Crystal record: B4AlP3As2 (Imm2)

B4AlP3As2 was built from Ga4AlP3As2 (Imm2; itself made from GaP by substitution) by replacing Ga by B.

Method
Structure relaxed by r2SCAN in the program VASP. Also run on that structure: the hybrid HSE06 (VASP). Relaxed separately: PBEsol (VASP).

Computing times, on virtual CPUs of a shared Intel Xeon server
Method | k-points | One run
r2SCAN (VASP) | 7×7×7 | not given
PBEsol (VASP) | 7×7×7 | not given
SCAN (GPAW) | 7×7×7 | 22 min on 2 CPUs
MS0 (VASP) | 7×7×7 | not given
PBE0 (VASP) | 4×4×4 | not given
HSE06 (VASP) | 4×4×4 | not given
One run is the wall time to compute the 10-atom cell from scratch, at fixed geometry with those k-points, plus any analysis of its bands, orbitals and charges, which differs between methods.

The formation energy's elemental references include orthorhombic P. The hardness isn't simulated, but is estimated as 0.151 times the shear modulus, by Teter's empirical rule. In tests on known covalent crystals, that was typically within 20% of the measured hardness, and at times 50% off. It leaves out the hardening of real samples by alloying, dopants and other defects.

Structure
Orthorhombic, Imm2 (No. 44), with a = 3.384 Å, b = 17.094 Å, c = 4.868 Å
Al 2a (0, 0, 0.009)
P 2b (1/2, 0, 0.320), 4d (0, 0.1113, 0.735)
B 4d (0, 0.3970, 0.010), 4d (0, 0.2015, 0.982)
As 4d (0, 0.3017, 0.734)

Al has 4 P at 2.27 to 2.33 Å.

Properties
Property | r2SCAN | HSE06 | PBEsol
Band gap (eV) | 0.85 | 1.32 | 0.42
Formation energy (eV/atom) | −0.266 | n/a | −0.187
Volume per atom (Å³) | 14.08 | n/a | 13.98
Bulk modulus (GPa) | 136 | n/a | 134
Vickers hardness estimate (GPa) | 17.3 | n/a | 15.9
Harmonic-mean electron mass (m_e) | 0.461 | n/a | 0.472

In r2SCAN the gap is indirect; the valence edge is mainly P p. PBE0 typically makes a semiconductor's gap 0.5 eV too wide. The hybrid PBE0 in the program VASP disagrees on the band gap, giving 2.01 eV.

Stability
At 0 K, PBEsol finds no imaginary vibration at the zone centre.